Triclinic InGa5Al2N4P4 from first principles

InGa5Al2N4P4 was built from In3AlN2As2 (Cm; itself made from InN by substitution) by replacing As by P, then replacing 83.3% of the In by Ga in an ordered pattern.

How was it computed?
We optimised the atoms and lattice with plane-wave r2SCAN in VASP. For comparison we relaxed it with PBEsol (VASP).

Computing times, on virtual CPUs of a shared Intel Xeon server
Method | k-points | One run
r2SCAN (VASP) | 5×5×5 | 4.4 min on 12 CPUs
PBEsol (VASP) | 5×5×5 | 3.7 min on 6 CPUs
One run is the wall time to compute the 16-atom cell from scratch, at fixed geometry with those k-points, plus any analysis of its bands, orbitals and charges, which differs between methods.

The formation energy's elemental references include orthorhombic P. The density of states is a broadened average over interpolated bands, and can be 20% or more from the value at the Fermi level itself.

Where are the atoms?
The crystal is triclinic (P1). Its primitive cell in extended XYZ format, in Å:
16
Lattice="-6.5997 -1.7672 -0.0373 3.6807 -1.7614 5.4504 0.0014 7.0638 0.0048" pbc="T T T"
N -3.126 1.776 4.106
N -3.132 -1.769 4.094
N -5.094 3.545 2.012
N -5.01 -0.008 1.948
Al -2.339 0.005 3.692
Al -2.314 3.534 3.722
P -1.333 3.516 1.567
P -1.501 0.017 1.478
P -0.183 -0.093 4.514
P -0.162 3.627 4.559
In -3.516 3.512 0.547
Ga -3.596 0.009 0.572
Ga 1.681 -0.011 3.098
Ga 1.671 3.555 3.103
Ga -0.143 1.741 0.831
Ga -0.177 5.324 0.865

What is known of its stability?
At 0 K, the machine-learned potential MACE-MPA-0 finds no imaginary vibration in a supercell of 64 atoms. Its r2SCAN energy of mixing from In3AlN2P2 and Ga3AlN2P2 in the Cm structure is +50 meV/atom.

What does the calculation predict?
Property | r2SCAN | PBEsol
Formation energy (eV/atom) | −0.397 | −0.316
Volume per atom (Å³) | 15.82 | 15.70
Density of states within 0.4 eV of E_F (states/eV per atom) | 0.05 | 0.07

It has no band gap in r2SCAN, and the states at the Fermi level are mainly P p.